Magnetic moments of Lu5Cr2In2Al2 (Pbam)

The starting structure is that of Tm5Ni2In4 (Pbam), with Ni replaced by Cr, Tm replaced by Lu, and the In on one of its sites replaced by Al.

VASP relaxed the atoms and the lattice in PBE, with PBE PAW potentials (Al, Cr_pv, In_d, Lu_3), a 520 eV cutoff, Gaussian smearing of 0.1 eV and 4×2×8 k-points along the computed cell's own vectors. The spins are collinear and spin–orbit coupling is left out, so no moment has an orbital part. An atom's moment is the part within a sphere round it, so the atoms' moments needn't add up to the cell's. In a test, such moments on V to Ni lay typically 0.2 to 0.4 μB from measured ordered moments. In a test, a search of spin orders like the one below ended with antiparallel spins for three in four known antiferromagnets, and with parallel ones for seven in eight ferromagnets.

Computing times, on virtual CPUs of a shared Intel Xeon server
Method | k-points | Work | Runs | Total CPU time
PBE (VASP) | 4×2×8 | 1 cell of 22 atoms, relaxed | 5 | 20 h
A total includes any relaxation, mostly from another method's geometry, and further runs for band edges, spin states, other properties or references, whose cells and meshes can differ.

The PBE formation energy is against the pure elements, each relaxed by the same method, and has no fitted corrections. In a test on known compounds, such values lay typically 0.05 eV per atom from measured enthalpies, and over 0.18 in one case of ten. It doesn't show whether the crystal is stable against other compounds.

The crystal is orthorhombic, Pbam (No. 55), with a = 7.864 Å, b = 18.054 Å, c = 3.467 Å. These and the sites are of the conventional cell, and the computed one has 22 atoms.

Element | Site | Position | Spin moment in PBE (μB)
Al | 4h | 0.2928, 0.0718, 1/2 | 0.00
Cr | 4h | 0.0204, 0.3079, 1/2 | 2.95
In | 4h | 0.4108, 0.3480, 1/2 | −0.02
Lu | 2a | 0, 0, 0 | 0.04
Lu | 4g | 0.2309, 0.2144, 0 | 0.04
Lu | 4g | 0.1142, 0.4249, 0 | 0.04

Net spin moment of the 22-atom cell: PBE gives 12.93 μB
Formation energy: PBE gives −0.137 eV/atom
Volume: PBE gives 22.37 Å³ per atom

In PBE the state given has parallel spins, and no gap or one of under 0.1 eV. Its spins started with sizes of 3 μB on Cr. The crystal was first relaxed from a start with parallel spins, and two other patterns of signs were then tried at that geometry. The first state is the one given. The nearest other had antiparallel spins that cancel, and lay 23 meV per atom of Cr above it. An order that wasn't tried may lie lower. The relaxation kept the symmetry of the atoms and their starting spins. Any distortions of under 0.02 Å were then averaged out.